Trigonal MgZnPI from first principles

This crystal was derived from MgZnAsI (P3m1; itself made from ZnSe by substitution) by replacing As by P.

Method
We optimised the atoms and lattice with plane-wave PBEsol in VASP, keeping the symmetry. We then ran G0W0@PBE (VASP) on the result. For comparison we relaxed it with the machine-learned potential SevenNet-0.

Computing times, on virtual CPUs of a shared server
Method | k-points | One run
PBEsol (VASP) | 8×8×4 | not given
r2SCAN+D3(BJ) (GPAW) | 8×8×4 | 1.9 min on 2 CPUs
r2SCANh (VASP) | 4×4×2 | not given
G0W0@PBE (VASP) | 4×4×2 | not given
SevenNet-0 | n/a | under 1 s on 1 CPU
One run is the wall time to compute the 4-atom cell from scratch, at fixed geometry with those k-points, plus any analysis of its bands, orbitals and charges, which differs between methods.

The G0W0@PBE gap is rough, as its k-mesh is coarse. Spin-orbit coupling is left out of the properties listed below, though the crystal holds I. The formation energy's elemental references include the I2 molecule and orthorhombic P.

Structure
data_MgZnPI
_symmetry_space_group_name_H-M 'P3m1'
_symmetry_Int_Tables_number 156
_cell_length_a 4.275
_cell_length_b 4.275
_cell_length_c 7.025
_cell_angle_alpha 90
_cell_angle_beta 90
_cell_angle_gamma 120
loop_
_atom_site_label
_atom_site_fract_x
_atom_site_fract_y
_atom_site_fract_z
Mg1 0.3333 0.6667 0.9154
Zn1 0.6667 0.3333 0.5736
P1 0.6667 0.3333 0.8898
I1 0.3333 0.6667 0.3712

Properties
Property | Method and value
Band gap (eV) | PBEsol gives 0.77, G0W0@PBE gives 1.95
Formation energy (eV/atom) | PBEsol gives −0.446, SevenNet-0 gives −0.493
Volume per atom (Å³) | PBEsol gives 27.79, SevenNet-0 gives 29.88
Bulk modulus (GPa) | PBEsol gives 31, SevenNet-0 gives 30
Harmonic-mean electron mass (m_e) | PBEsol gives 0.186
Harmonic-mean hole mass (m_e) | PBEsol gives 0.51

In PBEsol the gap is direct; the valence edge is mainly P p; the conduction edge is mainly Zn s and I s.

Stability
At 0 K, PBEsol finds no imaginary vibration at the zone centre.